Relaxed structures: HfAu5Zn4

In HfAu5Zn4, one Zn atom in 16 (site 1 of 2) was replaced by Ga or Hg. All runs used one cell of 40 atoms, in which the atoms and the lattice relaxed.

HfAu5Zn4 (P4/mmm), relaxed in r2SCAN:
{"group": "P4/mmm", "cell": {"a": 3.148, "c": 16.461}, "sites": [["Au", "1d", 0.5, 0.5, 0.5], ["Au", "2h", 0.5, 0.5, 0.1149], ["Au", "2h", 0.5, 0.5, 0.3081], ["Hf", "1a", 0, 0, 0], ["Zn", "2g", 0, 0, 0.2123], ["Zn", "2g", 0, 0, 0.4042]]}

HfAu5Zn4 (P4/mmm), relaxed in r2SCAN+D3(BJ)-ATM:
{"group": "P4/mmm", "cell": {"a": 3.139, "c": 16.414}, "sites": [["Au", "1d", 0.5, 0.5, 0.5], ["Au", "2h", 0.5, 0.5, 0.1152], ["Au", "2h", 0.5, 0.5, 0.3081], ["Hf", "1a", 0, 0, 0], ["Zn", "2g", 0, 0, 0.2124], ["Zn", "2g", 0, 0, 0.4042]]}

Ga substituting for Zn (site 1 of 2) in HfAu5Zn4 (P4/mmm), 1 in 16, relaxed in r2SCAN:
{"group": "I4mm", "cell": {"a": 6.286, "c": 33.146}, "sites": [["Au", "8c", 0.2488, 0.2488, 0.6544], ["Au", "8c", 0.2496, 0.2496, 0.4424], ["Au", "8c", 0.2497, 0.2497, 0.8459], ["Au", "8c", 0.2499, 0.2499, 0.2503], ["Au", "8c", 0.25, 0.25, 0.5568], ["Ga", "2a", 0, 0, 0.1063], ["Hf", "2a", 0, 0, 0.5], ["Hf", "2a", 0, 0, 0.9993], ["Hf", "4b", 0, 0.5, 0.4995], ["Zn", "2a", 0, 0, 0.2028], ["Zn", "2a", 0, 0, 0.2982], ["Zn", "2a", 0, 0, 0.3936], ["Zn", "2a", 0, 0, 0.6058], ["Zn", "2a", 0, 0, 0.7026], ["Zn", "2a", 0, 0, 0.798], ["Zn", "2a", 0, 0, 0.8939], ["Zn", "4b", 0, 0.5, 0.1061], ["Zn", "4b", 0, 0.5, 0.2024], ["Zn", "4b", 0, 0.5, 0.2981], ["Zn", "4b", 0, 0.5, 0.3938]]}

Ga substituting for Zn (site 1 of 2) in HfAu5Zn4 (P4/mmm), 1 in 16, relaxed in PBEsol:
{"group": "I4mm", "cell": {"a": 6.24, "c": 32.952}, "sites": [["Au", "8c", 0.249, 0.249, 0.6545], ["Au", "8c", 0.2497, 0.2497, 0.4422], ["Au", "8c", 0.2498, 0.2498, 0.557], ["Au", "8c", 0.2498, 0.2498, 0.8459], ["Au", "8c", 0.2499, 0.2499, 0.2504], ["Ga", "2a", 0, 0, 0.1061], ["Hf", "2a", 0, 0, 0.4999], ["Hf", "2a", 0, 0, 0.9993], ["Hf", "4b", 0, 0.5, 0.4995], ["Zn", "2a", 0, 0, 0.2028], ["Zn", "2a", 0, 0, 0.2981], ["Zn", "2a", 0, 0, 0.3937], ["Zn", "2a", 0, 0, 0.6058], ["Zn", "2a", 0, 0, 0.7027], ["Zn", "2a", 0, 0, 0.798], ["Zn", "2a", 0, 0, 0.894], ["Zn", "4b", 0, 0.5, 0.106], ["Zn", "4b", 0, 0.5, 0.2025], ["Zn", "4b", 0, 0.5, 0.2981], ["Zn", "4b", 0, 0.5, 0.3939]]}

Ga substituting for Zn (site 1 of 2) in HfAu5Zn4 (P4/mmm), 1 in 16, relaxed in r2SCAN+D3(BJ)-ATM:
{"group": "I4mm", "cell": {"a": 6.265, "c": 33.06}, "sites": [["Au", "8c", 0.2489, 0.2489, 0.6544], ["Au", "8c", 0.2496, 0.2496, 0.4422], ["Au", "8c", 0.2497, 0.2497, 0.8459], ["Au", "8c", 0.2499, 0.2499, 0.2503], ["Au", "8c", 0.25, 0.25, 0.557], ["Ga", "2a", 0, 0, 0.1063], ["Hf", "2a", 0, 0, 0.5], ["Hf", "2a", 0, 0, 0.9993], ["Hf", "4b", 0, 0.5, 0.4995], ["Zn", "2a", 0, 0, 0.2028], ["Zn", "2a", 0, 0, 0.2982], ["Zn", "2a", 0, 0, 0.3936], ["Zn", "2a", 0, 0, 0.6059], ["Zn", "2a", 0, 0, 0.7026], ["Zn", "2a", 0, 0, 0.798], ["Zn", "2a", 0, 0, 0.8939], ["Zn", "4b", 0, 0.5, 0.1061], ["Zn", "4b", 0, 0.5, 0.2025], ["Zn", "4b", 0, 0.5, 0.2981], ["Zn", "4b", 0, 0.5, 0.3937]]}

Hg substituting for Zn (site 1 of 2) in HfAu5Zn4 (P4/mmm), 1 in 16, relaxed in r2SCAN:
{"group": "I4mm", "cell": {"a": 6.334, "c": 32.984}, "sites": [["Au", "8c", 0.2372, 0.2372, 0.6569], ["Au", "8c", 0.2415, 0.2415, 0.5545], ["Au", "8c", 0.2438, 0.2438, 0.2513], ["Au", "8c", 0.2477, 0.2477, 0.8459], ["Au", "8c", 0.2488, 0.2488, 0.9415], ["Hf", "2a", 0, 0, 0.4972], ["Hf", "2a", 0, 0, 0.9996], ["Hf", "4b", 0, 0.5, 0.4984], ["Hg", "2a", 0, 0, 0.1063], ["Zn", "2a", 0, 0, 0.2005], ["Zn", "2a", 0, 0, 0.3003], ["Zn", "2a", 0, 0, 0.3931], ["Zn", "2a", 0, 0, 0.6054], ["Zn", "2a", 0, 0, 0.7078], ["Zn", "2a", 0, 0, 0.7969], ["Zn", "2a", 0, 0, 0.8934], ["Zn", "4b", 0, 0.5, 0.1063], ["Zn", "4b", 0, 0.5, 0.2035], ["Zn", "4b", 0, 0.5, 0.2984], ["Zn", "4b", 0, 0.5, 0.3932]]}

Hg substituting for Zn (site 1 of 2) in HfAu5Zn4 (P4/mmm), 1 in 16, relaxed in PBEsol:
{"group": "I4mm", "cell": {"a": 6.284, "c": 32.81}, "sites": [["Au", "8c", 0.2379, 0.2379, 0.6567], ["Au", "8c", 0.2416, 0.2416, 0.5548], ["Au", "8c", 0.244, 0.244, 0.2511], ["Au", "8c", 0.248, 0.248, 0.8458], ["Au", "8c", 0.2484, 0.2484, 0.9414], ["Hf", "2a", 0, 0, 0.4972], ["Hf", "2a", 0, 0, 0.9998], ["Hf", "4b", 0, 0.5, 0.4985], ["Hg", "2a", 0, 0, 0.1062], ["Zn", "2a", 0, 0, 0.2005], ["Zn", "2a", 0, 0, 0.3001], ["Zn", "2a", 0, 0, 0.3933], ["Zn", "2a", 0, 0, 0.6055], ["Zn", "2a", 0, 0, 0.7074], ["Zn", "2a", 0, 0, 0.7969], ["Zn", "2a", 0, 0, 0.8934], ["Zn", "4b", 0, 0.5, 0.1062], ["Zn", "4b", 0, 0.5, 0.2035], ["Zn", "4b", 0, 0.5, 0.2984], ["Zn", "4b", 0, 0.5, 0.3934]]}

Hg substituting for Zn (site 1 of 2) in HfAu5Zn4 (P4/mmm), 1 in 16, relaxed in r2SCAN+D3(BJ)-ATM:
{"group": "I4mm", "cell": {"a": 6.315, "c": 32.881}, "sites": [["Au", "8c", 0.2375, 0.2375, 0.6568], ["Au", "8c", 0.2415, 0.2415, 0.5547], ["Au", "8c", 0.2441, 0.2441, 0.2512], ["Au", "8c", 0.2479, 0.2479, 0.8459], ["Au", "8c", 0.2487, 0.2487, 0.9413], ["Hf", "2a", 0, 0, 0.4972], ["Hf", "2a", 0, 0, 0.9997], ["Hf", "4b", 0, 0.5, 0.4985], ["Hg", "2a", 0, 0, 0.1063], ["Zn", "2a", 0, 0, 0.2006], ["Zn", "2a", 0, 0, 0.3002], ["Zn", "2a", 0, 0, 0.3931], ["Zn", "2a", 0, 0, 0.6055], ["Zn", "2a", 0, 0, 0.7076], ["Zn", "2a", 0, 0, 0.7969], ["Zn", "2a", 0, 0, 0.8933], ["Zn", "4b", 0, 0.5, 0.1064], ["Zn", "4b", 0, 0.5, 0.2035], ["Zn", "4b", 0, 0.5, 0.2984], ["Zn", "4b", 0, 0.5, 0.3932]]}
